Relaxed structures: MgSiO3

Films of MgSiO3 with (11-20) faces were cut to different thicknesses. Each has the bulk's composition, and bare surfaces. Indices refer to the conventional cell of the ordered crystal (R3c). The in-plane lattice was held at the bulk's, and all atoms relaxed.

The (11-20) surface of MgSiO3 (R3c), 4.8 Å film, relaxed in r2SCAN (VASP):
20
Lattice="6.9433 -0.0172 0 -0.2251 4.9878 0 0 0 17.4166" pbc="T T F"
O 1.078 2.501 6.657
O 4.128 4.445 6.673
Mg 6.047 3.602 6.99
O 6.249 0.842 7.091
Mg 2.462 3.707 7.397
Si 4.596 0.722 7.722
Si 0.894 1.234 7.691
O 2.753 0.922 7.924
O 4.803 2.399 8.21
O 0.582 4.478 8.215
O 0.694 1.984 9.201
O 4.69 4.893 9.207
O 2.64 3.416 9.492
Si 4.484 3.216 9.694
Si 0.781 3.728 9.726
Mg 2.575 1.213 10.02
O 6.136 3.336 10.326
Mg 6.16 1.109 10.427
O 4.24 1.951 10.743
O 1.19 0.007 10.759

The (11-20) surface of MgSiO3 (R3c), 4.8 Å film, relaxed in PBEsol (VASP):
20
Lattice="6.9607 -0.0029 0 -0.2154 4.9936 0 0 0 17.4166" pbc="T T F"
O 1.069 2.517 6.646
O 4.15 4.453 6.663
Mg 6.079 3.609 6.988
O 6.261 0.862 7.08
Mg 2.496 3.68 7.398
Si 4.606 0.733 7.714
Si 0.898 1.24 7.686
O 2.759 0.948 7.909
O 4.811 2.419 8.204
O 0.597 4.492 8.209
O 0.704 1.995 9.207
O 4.704 4.915 9.213
O 2.652 3.444 9.507
Si 4.499 3.23 9.702
Si 0.79 3.737 9.731
Mg 2.604 1.183 10.019
O 6.153 3.359 10.337
Mg 6.187 1.112 10.428
O 1.176 0.02 10.771
O 4.258 1.957 10.754

The (11-20) surface of MgSiO3 (R3c), 7.3 Å film, relaxed in r2SCAN (VASP):
30
Lattice="6.9433 -0.0172 0 -0.2251 4.9878 0 0 0 19.8406" pbc="T T F"
O 4.215 4.644 6.37
O 1.044 2.792 6.757
O 6.531 0.761 6.886
Mg 6.17 3.646 7.031
Mg 2.7 3.743 7.225
Si 4.914 0.786 7.399
Si 0.943 1.403 7.627
O 2.413 0.744 7.702
O 4.697 2.357 7.733
O 0.196 4.471 8.649
O 4.576 4.944 8.917
O 0.526 1.937 9.205
O 2.518 3.454 9.291
Mg 2.873 0.596 9.669
Si 0.749 3.508 9.813
Si 4.221 3.5 10.028
Mg 6.345 0.587 10.172
O 5.99 3.446 10.55
O 3.998 1.928 10.635
O 1.104 4.952 10.924
O 3.668 4.463 11.192
O 5.885 0.736 12.139
O 1.225 2.366 12.108
Si 4.415 1.395 12.214
Si 1.443 0.795 12.442
Mg 6.172 3.734 12.615
Mg 2.698 3.655 12.81
O 3.059 0.769 12.954
O 4.516 2.783 13.083
O 0.744 4.653 13.471

The (11-20) surface of MgSiO3 (R3c), 7.3 Å film, relaxed in PBEsol (VASP):
30
Lattice="6.9607 -0.0029 0 -0.2154 4.9936 0 0 0 19.8406" pbc="T T F"
O 4.225 4.621 6.343
O 1.047 2.76 6.78
O 6.509 0.779 6.858
Mg 6.187 3.646 7.006
Mg 2.76 3.645 7.231
Si 4.875 0.789 7.373
Si 0.934 1.34 7.644
O 2.465 0.755 7.685
O 4.674 2.379 7.707
O 0.241 4.555 8.615
O 4.601 4.968 8.917
O 0.551 1.971 9.22
O 2.544 3.5 9.323
Mg 2.872 0.661 9.66
Si 0.779 3.561 9.799
Si 4.26 3.56 10.042
Mg 6.352 0.66 10.181
O 6.024 3.499 10.517
O 4.031 1.969 10.62
O 1.12 4.969 10.923
O 3.721 4.554 11.225
O 1.194 2.38 12.134
O 5.945 0.754 12.156
Si 4.414 1.338 12.197
Si 1.395 0.79 12.468
Mg 6.24 3.643 12.61
Mg 2.707 3.647 12.835
O 3.028 0.781 12.982
O 4.527 2.759 13.061
O 0.744 4.622 13.497

The (11-20) surface of MgSiO3 (R3c), 9.7 Å film, relaxed in r2SCAN (VASP):
40
Lattice="6.9433 -0.0172 0 -0.2251 4.9878 0 0 0 22.2645" pbc="T T F"
O 0.974 2.766 6.546
O 4.171 4.457 6.561
O 6.558 0.601 6.854
Mg 6.188 3.567 7.12
Mg 2.402 3.913 7.362
Si 4.951 0.651 7.476
Si 0.952 1.424 7.452
O 2.478 0.901 7.622
O 4.975 2.183 8.006
O 0.485 4.324 8.599
O 0.635 1.91 9.037
O 4.715 4.877 9.019
O 2.747 3.389 9.347
Mg 2.427 1.24 9.704
Mg 5.939 1.329 9.896
Si 0.802 3.506 9.963
Si 4.276 3.567 10.049
O 5.999 3.282 10.462
O 4.059 1.88 10.743
O 1.223 4.927 10.956
O 1.336 2.433 11.308
O 3.946 4.373 11.522
O 6.111 0.788 11.802
Si 4.389 1.073 12.216
Si 0.914 1.012 12.301
Mg 5.827 3.823 12.368
Mg 2.315 3.734 12.561
O 2.859 0.895 12.918
O 4.828 2.383 13.246
O 0.522 4.404 13.228
O 0.598 1.83 13.665
O 4.862 4.677 14.259
O 2.365 3.395 14.642
Si 4.839 3.145 14.788
Si 0.839 3.917 14.812
Mg 2.515 1.419 14.903
Mg 6.301 1.074 15.145
O 6.446 3.095 15.411
O 1.087 0.272 15.718
O 4.284 1.963 15.704

The (11-20) surface of MgSiO3 (R3c), 9.7 Å film, relaxed in PBEsol (VASP):
40
Lattice="6.9607 -0.0029 0 -0.2154 4.9936 0 0 0 22.2645" pbc="T T F"
O 0.982 2.747 6.548
O 4.191 4.455 6.544
O 6.533 0.639 6.844
Mg 6.199 3.586 7.112
Mg 2.429 3.887 7.341
Si 4.908 0.677 7.478
Si 0.952 1.388 7.465
O 2.521 0.901 7.614
O 4.964 2.22 8.042
O 0.495 4.382 8.571
O 0.657 1.935 9.041
O 4.711 4.9 9.02
O 2.737 3.404 9.351
Mg 2.464 1.233 9.707
Mg 5.992 1.314 9.906
Si 0.84 3.529 9.942
Si 4.304 3.559 10.033
O 6.035 3.304 10.44
O 4.082 1.892 10.748
O 1.24 4.95 10.944
O 1.348 2.453 11.32
O 3.974 4.389 11.516
O 6.142 0.807 11.824
Si 4.412 1.062 12.232
Si 0.948 1.032 12.322
Mg 5.885 3.811 12.359
Mg 2.356 3.73 12.558
O 2.845 0.907 12.913
O 4.819 2.403 13.245
O 0.55 4.432 13.223
O 0.603 1.885 13.693
O 4.856 4.717 14.223
O 2.413 3.398 14.65
Si 4.801 3.174 14.787
Si 0.844 3.885 14.8
Mg 2.537 1.39 14.924
Mg 6.307 1.089 15.153
O 6.425 3.136 15.42
O 1.09 0.25 15.716
O 4.299 1.958 15.72
